SrLa3LiMg (I4/mmm)

This crystal was built from SrLa3Zn2 (P4/mmm) by replacing Zn by Mg, then replacing 50% of the Mg by Li in an ordered pattern.

Method
Structure relaxed by r2SCAN in the program VASP. Relaxed separately: PBEsol (VASP) and the machine-learned potential PET-OMat-S.

Computing times, on virtual CPUs of a shared Intel Xeon server
Method | k-points | One run
r2SCAN (VASP) | 6×6×6 | 7.3 min on 16 CPUs
PBEsol (VASP) | 6×6×6 | 2.9 min on 12 CPUs
mBEEF (VASP) | 6×6×6 | 19 min on 4 CPUs
PET-OMat-S | n/a | under 1 s on 1 CPU
One run is the wall time to compute the 12-atom cell from scratch, at fixed geometry with those k-points, plus any analysis of its bands, orbitals and charges, which differs between methods.

The density of states is a broadened average over interpolated bands, and can be 20% or more from the value at the Fermi level itself.

Structure
The crystal is tetragonal (I4/mmm). Its primitive cell in POSCAR format:
SrLa3LiMg
1.0
-3.9702 3.9702 0
-3.9702 -3.9702 0
3.9702 0 13.754
Li Mg Sr La
2 2 2 6
Direct
0.18 0.18 0.36
0.82 0.82 0.64
0.6792 0.6792 0.3584
0.3208 0.3208 0.6416
0 0 0
0.5 0.5 0
0.25 0.75 0.5
0.75 0.25 0.5
0.1097 0.6097 0.2194
0.6097 0.1097 0.2194
0.3903 0.8903 0.7806
0.8903 0.3903 0.7806

Stability
At 0 K, PET-OMat-S finds no imaginary vibration in a supercell of 48 atoms. In r2SCAN it is unstable against its elements.

Properties
Formation energy (eV/atom): r2SCAN gives 0.059, PBEsol gives 0.097, PET-OMat-S gives 0.062
Volume per atom (Å³): r2SCAN gives 36.13, PBEsol gives 33.54, PET-OMat-S gives 35.40
Bulk modulus (GPa): PET-OMat-S gives 23
Density of states within 0.4 eV of E_F (states/eV per atom): r2SCAN gives 1.34, PBEsol gives 1.40

It has no band gap in r2SCAN, and the states at the Fermi level are mainly La d.